Relaxed structures: In3TeSeS

Sheets with different numbers of layers were taken from layered In3TeSeS, stacked as in the bulk. Each sheet stands free in vacuum, and its atoms and in-plane lattice relaxed.

A sheet of In3TeSeS (Cm), 1 layer, relaxed in PBE+D3(BJ) (VASP):
12
Lattice="10.7206 -0.0035 0 -0.7747 4.0047 0 0 0 18.759" pbc="T T F"
Te 0.134 0.026 6.443
Se 6.938 1.342 6.721
S 3.23 2.702 6.824
In 2.519 0.487 7.915
In 9.254 1.79 7.974
In 5.435 3.129 8.007
In 2.476 0.479 10.711
In 9.339 1.807 10.771
In 5.385 3.119 10.796
S 3.118 2.68 11.865
Se 0.199 0.039 12.002
Te 6.986 1.351 12.315

A sheet of In3TeSeS (Cm), 2 layers, relaxed in PBE+D3(BJ) (VASP):
24
Lattice="10.7373 -0.0026 0 -0.7755 4.0092 0 0 0 27.2447" pbc="T T F"
Te 0.145 0.028 6.445
Se 6.941 1.343 6.706
S 3.208 2.7 6.822
In 2.521 0.488 7.94
In 9.262 1.792 7.952
In 5.424 3.129 7.978
In 2.491 0.482 10.745
In 9.348 1.808 10.743
In 5.354 3.115 10.762
S 3.119 2.683 11.906
Se 0.188 0.036 11.981
Te 6.975 1.349 12.251
Te 9.502 1.838 14.991
Se 5.554 3.154 15.231
S 2.639 0.511 15.273
In 1.181 2.308 16.392
In 4.82 0.932 16.501
In 7.872 3.602 16.487
In 1.113 2.295 19.191
In 4.775 0.924 19.291
In 7.962 3.62 19.277
S 2.51 0.485 20.362
Se 9.566 1.85 20.477
Te 5.603 3.163 20.81
